Relaxed structures: HfThCl8

Biaxial strain was applied to HfThCl8 in the (110) plane. Positive strain is tensile. The atoms and the rest of the lattice relaxed, so that the only stress is the imposed one.

HfThCl8 (I-4m2), relaxed in r2SCAN+D3(BJ)-ATM:
{"group": "I-4m2", "cell": {"a": 8.213, "c": 7.367}, "sites": [["Cl", "8i", 0, 0.2043, 0.6681], ["Cl", "8i", 0, 0.3212, 0.0672], ["Hf", "2d", 0, 0.5, 0.75], ["Th", "2a", 0, 0, 0]]}

HfThCl8 (I-4m2), +0.5% biaxial strain in the (110) plane, relaxed in r2SCAN:
{"group": "F222", "cell": {"a": 7.488, "b": 11.595, "c": 11.703}, "sites": [["Cl", "16k", 0.0645, 0.1605, 0.8394], ["Cl", "16k", 0.1708, 0.1019, 0.3974], ["Hf", "4c", 0.25, 0.25, 0.25], ["Th", "4a", 0, 0, 0]]}

HfThCl8 (I-4m2), +0.5% biaxial strain in the (110) plane, relaxed in PBEsol:
{"group": "F222", "cell": {"a": 7.361, "b": 11.489, "c": 11.598}, "sites": [["Cl", "16k", 0.0634, 0.1613, 0.8384], ["Cl", "16k", 0.1706, 0.1005, 0.3988], ["Hf", "4c", 0.25, 0.25, 0.25], ["Th", "4a", 0, 0, 0]]}

HfThCl8 (I-4m2), +1% biaxial strain in the (110) plane, relaxed in r2SCAN:
{"group": "F222", "cell": {"a": 7.526, "b": 11.546, "c": 11.761}, "sites": [["Cl", "16k", 0.0637, 0.1605, 0.8394], ["Cl", "16k", 0.1716, 0.1015, 0.3969], ["Hf", "4c", 0.25, 0.25, 0.25], ["Th", "4a", 0, 0, 0]]}

HfThCl8 (I-4m2), +1% biaxial strain in the (110) plane, relaxed in PBEsol:
{"group": "F222", "cell": {"a": 7.398, "b": 11.439, "c": 11.655}, "sites": [["Cl", "16k", 0.0625, 0.1613, 0.8383], ["Cl", "16k", 0.1714, 0.1001, 0.3984], ["Hf", "4c", 0.25, 0.25, 0.25], ["Th", "4a", 0, 0, 0]]}

HfThCl8 (I-4m2), +1.5% biaxial strain in the (110) plane, relaxed in r2SCAN:
{"group": "F222", "cell": {"a": 7.563, "b": 11.497, "c": 11.819}, "sites": [["Cl", "16k", 0.0629, 0.1606, 0.8394], ["Cl", "16k", 0.1725, 0.101, 0.3965], ["Hf", "4c", 0.25, 0.25, 0.25], ["Th", "4a", 0, 0, 0]]}

HfThCl8 (I-4m2), +1.5% biaxial strain in the (110) plane, relaxed in PBEsol:
{"group": "F222", "cell": {"a": 7.435, "b": 11.388, "c": 11.713}, "sites": [["Cl", "16k", 0.0616, 0.1614, 0.8383], ["Cl", "16k", 0.1723, 0.0996, 0.398], ["Hf", "4c", 0.25, 0.25, 0.25], ["Th", "4a", 0, 0, 0]]}

HfThCl8 (I-4m2), +1.5% biaxial strain in the (110) plane, relaxed in r2SCAN+D3(BJ)-ATM:
{"group": "F222", "cell": {"a": 7.478, "b": 11.465, "c": 11.79}, "sites": [["Cl", "16k", 0.0649, 0.1605, 0.8391], ["Cl", "16k", 0.1706, 0.101, 0.3968], ["Hf", "4c", 0.25, 0.25, 0.25], ["Th", "4a", 0, 0, 0]]}

HfThCl8 (I-4m2), +1.5% biaxial strain in the (110) plane, other dimensions held, relaxed in r2SCAN:
{"group": "F222", "cell": {"a": 7.563, "b": 11.645, "c": 11.819}, "sites": [["Cl", "16k", 0.0626, 0.1602, 0.8398], ["Cl", "16k", 0.1725, 0.1022, 0.3965], ["Hf", "4c", 0.25, 0.25, 0.25], ["Th", "4a", 0, 0, 0]]}

HfThCl8 (I-4m2), +1.5% biaxial strain in the (110) plane, other dimensions held, relaxed in PBEsol:
{"group": "F222", "cell": {"a": 7.435, "b": 11.54, "c": 11.713}, "sites": [["Cl", "16k", 0.061, 0.1612, 0.8387], ["Cl", "16k", 0.1726, 0.1006, 0.398], ["Hf", "4c", 0.25, 0.25, 0.25], ["Th", "4a", 0, 0, 0]]}
